Relaxed structures: CsNaH2O2

One point defect at a time was put into CsNaH2O2: O vacancy (6-fold site); Na vacancy; Na interstitial. The perfect cell has 48 atoms. Its lattice was held, and the atoms relaxed.

CsNaH2O2 (Pm), relaxed in PBE:
{"group": "Pm", "cell": {"a": 4.677, "b": 4.223, "c": 6.447, "beta": 109.94}, "sites": [["Cs", "1b", 0.0874, 0.5, 0.775], ["H", "1a", 0.552, 0, 0.6395], ["H", "1b", 0.4874, 0.5, 0.3674], ["Na", "1a", 0.6724, 0, 0.1515], ["O", "1a", 0.5959, 0, 0.7975], ["O", "1b", 0.6049, 0.5, 0.2691]]}

A neutral O vacancy (6-fold site) in CsNaH2O2 (Pm), 48-atom cell, relaxed in PBE:
47
Lattice="-6.9944 0 6.2471 2.3571 -8.4456 6.0007 2.3571 8.4456 6.0007" pbc="T T T"
O -1.393 0 1.314
H -1.202 0 2.263
H -0.882 -2.113 3.884
H -0.882 2.113 3.884
O -0.101 -2.112 4.46
O -0.101 2.112 4.46
Na 0.493 -4.223 5.165
Na 0.487 0 5.162
Na 0.493 4.223 5.165
Na -4.201 0 5.273
O 0.971 -4.206 7.3
O 0.936 0 7.304
O 0.971 4.206 7.3
O -3.721 0 7.409
Cs -1.349 -6.346 7.55
Cs -1.402 -2.126 7.455
Cs -1.402 2.126 7.455
Cs -1.349 6.346 7.55
Cs -6.036 -2.119 7.606
Cs -6.036 2.119 7.606
H 1.124 -4.22 8.256
H 1.08 0 8.262
H 1.124 4.22 8.256
H -3.564 -4.247 8.361
H -3.571 0 8.365
H -3.564 4.247 8.361
H 1.459 -2.111 9.924
H 1.459 2.111 9.924
H -3.181 -6.378 10.024
H -3.324 -2.166 9.965
H -3.324 2.166 9.965
H -3.181 6.378 10.024
O -2.533 -2.129 10.526
O 2.262 -2.113 10.468
O -2.533 2.129 10.526
O 2.262 2.113 10.468
O -2.408 -6.315 10.607
O -2.408 6.315 10.607
Na -1.906 0 11.117
Na 2.83 0 11.181
Na -1.87 -4.193 11.277
Na -1.87 4.193 11.277
H -1.271 0 13.166
O -1.377 -4.162 13.409
O -1.377 4.162 13.409
Cs -3.704 -2.093 13.635
Cs -3.704 2.093 13.635

A neutral Na vacancy in CsNaH2O2 (Pm), 48-atom cell, spin-polarized, relaxed in PBE:
47
Lattice="-6.9944 0 6.2471 2.3571 -8.4456 6.0007 2.3571 8.4456 6.0007" pbc="T T T"
O -1.407 0 1.26
H -1.226 0 2.211
H -0.645 -2.259 3.899
H -0.645 2.259 3.899
O 0.191 -2.156 4.381
O 0.191 2.156 4.381
Na 1.028 -4.37 5
Na 0.734 0 5.024
Na 1.028 4.37 5
O 1.116 0 7.202
O 1.03 -4.273 7.328
Cs -1.28 -2.13 7.291
Cs -1.28 2.13 7.291
O 1.03 4.273 7.328
Cs -1.333 -6.214 7.366
Cs -1.333 6.214 7.366
Cs -5.901 -2.074 7.621
Cs -5.901 2.074 7.621
O -3.675 0 7.885
H -3.696 -4.341 8.157
H 1.056 0 8.17
H -3.696 4.341 8.157
H 1.2 -4.217 8.281
H 1.2 4.217 8.281
H -3.191 0 8.733
H -3.003 -1.849 9.885
H -3.003 1.849 9.885
H 1.233 -2.17 10.072
H 1.233 2.17 10.072
H -3.871 -6.029 10.173
H -3.871 6.029 10.173
O -3.883 -5.074 10.334
O -2.139 -1.876 10.325
O -2.139 1.876 10.325
O -3.883 5.074 10.334
O 2.098 -2.087 10.502
O 2.098 2.087 10.502
Na 2.73 0 11.147
Na -2.146 -3.941 11.157
Na -2.146 3.941 11.157
Na -1.593 0 11.378
O -1.304 -4.275 13.194
O -1.304 4.275 13.194
O -1.277 0 13.558
Cs -3.659 -2.122 13.857
Cs -3.659 2.122 13.857
H -1.052 0 14.498

A neutral Na interstitial in CsNaH2O2 (Pm), 48-atom cell, spin-polarized, relaxed in PBE:
49
Lattice="-6.9944 0 6.2471 2.3571 -8.4456 6.0007 2.3571 8.4456 6.0007" pbc="T T T"
H -1.291 0.002 2.231
H -0.754 -2.007 3.735
H -0.763 2.022 3.749
O -0.137 -1.864 4.473
O -0.137 1.888 4.481
Na 1.334 0.009 4.764
Na -4.387 0.008 4.937
Na 0.441 -4.04 5.179
Na 0.441 4.07 5.168
Na -1.088 0.007 5.572
O -3.004 0.011 6.693
O 0.833 0.036 6.963
O 0.974 -4.261 7.318
O 0.986 4.292 7.306
Cs -1.454 -6.288 7.479
O -3.795 -4.147 7.478
O -3.791 4.16 7.482
Cs -1.459 6.31 7.47
H -3.401 0.028 7.58
Cs -1.357 -2.281 7.869
H 1.029 -0.052 7.907
Cs -1.322 2.292 7.867
H 1.135 -4.109 8.262
H 1.141 4.155 8.253
H -3.764 -4.051 8.443
H -3.742 4.037 8.444
H -3.43 -6.14 9.916
H -3.411 6.171 9.906
H 1.366 -2.196 10.008
H 1.381 2.216 10.015
H -3.314 2.09 10.237
H -3.296 -2.086 10.261
O -2.688 -6.296 10.522
O 2.203 -2.182 10.501
O 2.211 2.215 10.52
O -2.68 6.309 10.53
O -2.446 -2.133 10.736
O -2.47 2.143 10.723
Na 2.716 0.011 11.15
Na -1.893 -4.293 11.336
Na -1.911 4.294 11.334
Na -1.865 0.013 11.373
O 3.219 0.007 13.285
Cs -3.872 -6.327 13.382
Cs -3.855 6.35 13.383
O -1.382 0.005 13.506
Cs -3.626 -2.122 13.746
Cs -3.667 2.133 13.738
H -1.245 0.058 14.464
